Hexagonal Zr6MnSnPb from first principles

This crystal was built from Zr6MnSn2 (P-62m) by replacing 50% of the Sn by Pb in an ordered pattern.

Method
r2SCAN: meta-GGA DFT, gave the structure
HSE06: hybrid DFT, relaxed for itself
PBEsol: plane-wave DFT, relaxed for itself

Computing times, on virtual CPUs of a shared AMD EPYC server
Method | k-points | One run
r2SCAN | 5×5×9 | 94 s on 1 CPU
PBEsol | 5×5×9 | 48 s on 1 CPU
r2SCAN+rVV10 | 5×5×9 | 56 s on 1 CPU
HISS | 5×5×9 | 2 min on 8 CPUs
HSE06 | 5×5×9 | 2 min on 8 CPUs
PBEsol+DMFT (w2dynamics) | 10×6×6 | not given
One run is the wall time to compute the 9-atom cell from scratch, at fixed geometry with those k-points, plus any analysis of its bands, orbitals and charges, which differs between methods. DMFT's k-points and times are for primitive cells, which can have fewer atoms, and one run covers its bands and all the iterations of its loop.

r2SCAN: This metal's shear constants change too much with the k-mesh or smearing to give. The properties listed below are for a state with no moment on Mn. The formation energy's elemental references include antiferromagnetic fcc Mn. HSE06 tends to make a metal's bands too wide and its moments too large, so a GGA is often nearer to measurement. The density of states is a broadened average over interpolated bands, and can be 20% or more from the value at the Fermi level itself.

Structure
data_Zr6MnSnPb
_symmetry_space_group_name_H-M 'P-6'
_symmetry_Int_Tables_number 174
_cell_length_a 8.034
_cell_length_b 8.034
_cell_length_c 3.507
_cell_angle_alpha 90
_cell_angle_beta 90
_cell_angle_gamma 120
loop_
_atom_site_label
_atom_site_fract_x
_atom_site_fract_y
_atom_site_fract_z
Mn1 0 0 0
Zr1 0.0062 0.6163 0
Zr2 0.0007 0.2398 0.5
Pb1 0.6667 0.3333 0.5
Sn1 0.3333 0.6667 0.5

Stability
At 0 K, PBEsol finds no imaginary vibration at the zone centre, though HSE06 finds it unstable, with imaginary vibration at the zone centre (down to 44i cm⁻¹).

Properties
Property | r2SCAN | HSE06 | PBEsol
Formation energy (eV/atom) | −0.290 | −0.131 | −0.334
Volume per atom (Å³) | 21.78 | 21.67 | 21.06
Bulk modulus (GPa) | 108 | n/a | 111
Density of states within 0.4 eV of E_F (states/eV per atom) | 0.98 | 0.75 | 1.03
Shear modulus (GPa) | n/a | n/a | 41
Debye temperature from elasticity (K) | n/a | n/a | 270

It has no band gap in r2SCAN, and the states at the Fermi level are mainly Zr d. It has none in HISS or HSE06 either. Dynamical mean-field theory (PBEsol+DMFT in w2dynamics; U = 6 eV and J = 0.76 eV on Mn d) describes the paramagnet at 600 K. Such results depend on U and J. The paramagnet is a Fermi liquid. It has a mass enhancement of 1.1 and no large unscreened d moment.